Relaxed structures: SnGeSi2O8

In SnGeSi2O8 at 5 GPa, every Ge atom was replaced by C, Hf or Pb. Each began in the structure of SnGeSi2O8, and the atoms and the lattice relaxed at 5 GPa within its symmetry.

SnCSi2O8 (Imm2), at 5 GPa, relaxed in PBEsol (VASP):
{"group": "Imm2", "cell": {"a": 5.923, "b": 6.008, "c": 5.879}, "sites": [["C", "2b", 0, 0.5, 0.8216], ["O", "4c", 0.1735, 0.5, 0.0113], ["O", "4c", 0.2204, 0, 0.9022], ["O", "4d", 0, 0.2034, 0.2653], ["O", "4d", 0, 0.3207, 0.7], ["Si", "2a", 0, 0, 0.0743], ["Si", "2b", 0, 0.5, 0.2619], ["Sn", "2a", 0, 0, 0.5846]]}

SnHfSi2O8 (Imm2), at 5 GPa, relaxed in PBEsol (VASP):
{"group": "Imm2", "cell": {"a": 6.289, "b": 6.354, "c": 5.927}, "sites": [["Hf", "2b", 0, 0.5, 0.7441], ["O", "4c", 0.1861, 0.5, 0.0296], ["O", "4c", 0.1946, 0.5, 0.4682], ["O", "4d", 0, 0.189, 0.7849], ["O", "4d", 0, 0.1928, 0.2234], ["Si", "2a", 0, 0, 0.9957], ["Si", "2b", 0, 0.5, 0.2448], ["Sn", "2a", 0, 0, 0.5034]]}

SnPbSi2O8 (Imm2), at 5 GPa, relaxed in PBEsol (VASP):
{"group": "Imm2", "cell": {"a": 6.349, "b": 6.437, "c": 5.997}, "sites": [["O", "4c", 0.1888, 0.5, 0.0394], ["O", "4c", 0.1958, 0.5, 0.4628], ["O", "4d", 0, 0.1809, 0.7807], ["O", "4d", 0, 0.1899, 0.2214], ["Pb", "2b", 0, 0.5, 0.7488], ["Si", "2a", 0, 0, 0.9964], ["Si", "2b", 0, 0.5, 0.2472], ["Sn", "2a", 0, 0, 0.4991]]}
